Relaxed structures: In2GaAsSb2

One point defect at a time was put into In2GaAsSb2: Sb vacancy; Ga-on-Sb antisite. The perfect cell has 30 atoms. Its lattice was held, and the atoms relaxed.

A neutral Sb vacancy in In2GaAsSb2 (I-4m2), 30-atom cell, relaxed in r2SCAN:
29
Lattice="-4.4317 8.8633 0 8.8633 4.4317 0 -2.2158 -6.6475 -9.4141" pbc="T T T"
Ga 2.211 2.143 -9.36
Ga -2.211 2.289 -9.36
Ga 2.216 -2.216 -9.236
Sb 2.545 0.003 -7.78
Sb -2.157 0.088 -7.823
Sb 2.157 4.343 -7.823
Sb -2.545 4.429 -7.78
In 5.113 0.014 -6.299
In -5.113 4.418 -6.299
In 0.176 -0.016 -6.18
In -0.176 4.448 -6.18
In 4.432 4.432 -6.108
As -0.042 -2.265 -4.758
As 0.042 6.697 -4.758
As 0 2.216 -4.702
As 4.482 2.173 -4.705
As 4.381 6.69 -4.705
In -2.227 2.223 -3.252
In 2.227 2.209 -3.252
In -2.216 6.647 -3.338
In 6.671 2.246 -3.19
In 2.192 6.617 -3.19
Sb -2.249 4.452 -1.513
Sb -2.183 8.843 -1.513
Sb 2.216 8.863 -1.456
Sb 2.284 4.402 -1.437
Sb 6.579 4.461 -1.437
Ga 0.006 4.92 -0.284
Ga 4.426 12.806 -0.284

A neutral Sb vacancy in In2GaAsSb2 (I-4m2), 30-atom cell, relaxed in PBEsol:
29
Lattice="-4.4146 8.8291 0 8.8291 4.4146 0 -2.2073 -6.6219 -9.3602" pbc="T T T"
Ga 2.197 2.129 -9.307
Ga -2.197 2.285 -9.307
Ga 2.207 -2.207 -9.171
Sb -2.145 0.096 -7.773
Sb 2.145 4.319 -7.773
Sb 2.547 0.005 -7.724
Sb -2.547 4.41 -7.724
In 5.107 0.014 -6.271
In -5.107 4.4 -6.271
In 0.179 -0.015 -6.143
In -0.179 4.429 -6.143
In 4.415 4.415 -6.072
As -0.037 -2.263 -4.74
As 0 2.207 -4.674
As 4.472 2.157 -4.684
As 0.037 6.678 -4.74
As 4.357 6.672 -4.684
In -2.207 6.622 -3.316
In -2.224 2.216 -3.236
In 2.224 2.199 -3.236
In 6.654 2.242 -3.172
In 2.175 6.587 -3.172
Sb -2.248 4.435 -1.507
Sb -2.167 8.809 -1.507
Sb 2.207 8.829 -1.456
Sb 2.285 4.38 -1.429
Sb 6.544 4.449 -1.429
Ga 0.007 4.889 -0.273
Ga 4.408 12.769 -0.273

A neutral Ga-on-Sb antisite in In2GaAsSb2 (I-4m2), 30-atom cell, relaxed in r2SCAN:
30
Lattice="-4.4317 8.8633 0 8.8633 4.4317 0 -2.2158 -6.6475 -9.4141" pbc="T T T"
Ga -2.203 -2.314 -9.326
Ga 6.635 -2.118 -9.326
Ga -2.216 -4.432 -8.09
Sb -2.191 -0.002 -7.945
Sb 2.348 -0.004 -7.904
Sb -2.348 4.436 -7.904
Sb 2.191 4.434 -7.945
In 0.047 0.016 -6.212
In 4.687 -0.011 -6.189
In -4.687 4.443 -6.189
In -0.047 4.416 -6.212
In 4.432 4.432 -6.215
As -0.01 -2.201 -4.713
As 0 2.216 -4.694
As 4.451 2.215 -4.711
As 0.01 6.633 -4.713
As 4.412 6.649 -4.711
In -2.232 2.218 -3.205
In 2.232 2.214 -3.205
In 6.651 2.238 -3.206
In -2.216 6.647 -3.234
In 2.212 6.625 -3.206
Sb -2.181 4.445 -1.491
Sb 2.206 4.435 -1.473
Sb 6.657 4.428 -1.473
Sb -2.251 8.85 -1.491
Sb 2.216 8.863 -1.49
Ga 4.432 4.432 -0.003
Ga -0.024 8.874 -0.012
Ga 4.455 8.852 -0.012

A neutral Ga-on-Sb antisite in In2GaAsSb2 (I-4m2), 30-atom cell, relaxed in PBEsol:
30
Lattice="-4.4146 8.8291 0 8.8291 4.4146 0 -2.2073 -6.6219 -9.3602" pbc="T T T"
Ga 2.207 -2.207 -9.356
Ga -2.193 -2.289 -9.277
Ga 6.607 -2.125 -9.277
Ga -2.207 -4.415 -8.069
Sb -2.179 0.004 -7.901
Sb 2.358 -0.003 -7.854
Sb -2.358 4.418 -7.854
Sb 2.179 4.411 -7.901
In 0.054 0.02 -6.177
In -0.054 4.394 -6.177
In 4.415 4.415 -6.177
In 4.679 -0.009 -6.134
In -4.679 4.424 -6.134
As -0.011 -2.19 -4.69
As 0 2.207 -4.666
As 4.441 2.209 -4.68
As 0.011 6.605 -4.69
As 4.388 6.62 -4.68
In -2.223 2.208 -3.19
In 2.223 2.207 -3.19
In 6.631 2.231 -3.186
In -2.207 6.622 -3.222
In 2.198 6.598 -3.186
Sb -2.169 4.429 -1.487
Sb 2.201 4.417 -1.464
Sb 6.628 4.412 -1.464
Sb -2.246 8.814 -1.487
Sb 2.207 8.829 -1.481
Ga -0.027 8.845 -0.016
Ga 4.442 8.814 -0.016
